Relaxed structures: VPt2Se3Te3

In VPt2Se3Te3, every V atom was replaced by Nb or Ta. Each began in the structure of VPt2Se3Te3, and the atoms and the lattice relaxed within its symmetry.

VPt2Se3Te3 (P3m1), spin-polarized, unstable to distortion according to a learned potential, relaxed in rev-vdW-DF2 (VASP):
{"group": "P3m1", "cell": {"a": 3.857, "c": 16.124}, "sites": [["Pt", "1a", 0, 0, 0.0136], ["Pt", "1a", 0, 0, 0.3169], ["Se", "1b", "1/3", "2/3", 0.0936], ["Se", "1b", "1/3", "2/3", 0.7552], ["Se", "1c", "2/3", "1/3", 0.2363], ["Te", "1b", "1/3", "2/3", 0.406], ["Te", "1c", "2/3", "1/3", 0.576], ["Te", "1c", "2/3", "1/3", 0.9241], ["V", "1a", 0, 0, 0.6783]]}

NbPt2Se3Te3 (P3m1), unstable to distortion according to a learned potential, relaxed in rev-vdW-DF2 (VASP):
{"group": "P3m1", "cell": {"a": 3.817, "c": 17.01}, "sites": [["Nb", "1a", 0, 0, 0.6791], ["Pt", "1a", 0, 0, 0.0186], ["Pt", "1a", 0, 0, 0.3084], ["Se", "1b", "1/3", "2/3", 0.0957], ["Se", "1b", "1/3", "2/3", 0.767], ["Se", "1c", "2/3", "1/3", 0.231], ["Te", "1b", "1/3", "2/3", 0.3946], ["Te", "1c", "2/3", "1/3", 0.5734], ["Te", "1c", "2/3", "1/3", 0.9322]]}

TaPt2Se3Te3 (P3m1), unstable to distortion according to a learned potential, relaxed in rev-vdW-DF2 (VASP):
{"group": "P3m1", "cell": {"a": 3.811, "c": 17.29}, "sites": [["Pt", "1a", 0, 0, 0.0206], ["Pt", "1a", 0, 0, 0.3059], ["Se", "1b", "1/3", "2/3", 0.0967], ["Se", "1b", "1/3", "2/3", 0.7653], ["Se", "1c", "2/3", "1/3", 0.2298], ["Ta", "1a", 0, 0, 0.6793], ["Te", "1b", "1/3", "2/3", 0.3913], ["Te", "1c", "2/3", "1/3", 0.5759], ["Te", "1c", "2/3", "1/3", 0.9353]]}

TaPt2Se3Te3 (P3m1), held on the lattice of VPt2Se3Te3, relaxed in r2SCAN+D3(BJ) (VASP):
{"group": "P3m1", "cell": {"a": 3.842, "c": 16.117}, "sites": [["Pt", "1a", 0, 0, 0.0183], ["Pt", "1a", 0, 0, 0.3109], ["Se", "1b", "1/3", "2/3", 0.0968], ["Se", "1b", "1/3", "2/3", 0.7661], ["Se", "1c", "2/3", "1/3", 0.232], ["Ta", "1a", 0, 0, 0.6771], ["Te", "1b", "1/3", "2/3", 0.3972], ["Te", "1c", "2/3", "1/3", 0.5699], ["Te", "1c", "2/3", "1/3", 0.9316]]}

TaPt2Se3Te3 (P3m1), held on the lattice of VPt2Se3Te3, relaxed in rev-vdW-DF2 (VASP):
{"group": "P3m1", "cell": {"a": 3.857, "c": 16.124}, "sites": [["Pt", "1a", 0, 0, 0.0179], ["Pt", "1a", 0, 0, 0.3112], ["Se", "1b", "1/3", "2/3", 0.0974], ["Se", "1b", "1/3", "2/3", 0.7672], ["Se", "1c", "2/3", "1/3", 0.2312], ["Ta", "1a", 0, 0, 0.6773], ["Te", "1b", "1/3", "2/3", 0.3989], ["Te", "1c", "2/3", "1/3", 0.5691], ["Te", "1c", "2/3", "1/3", 0.9298]]}
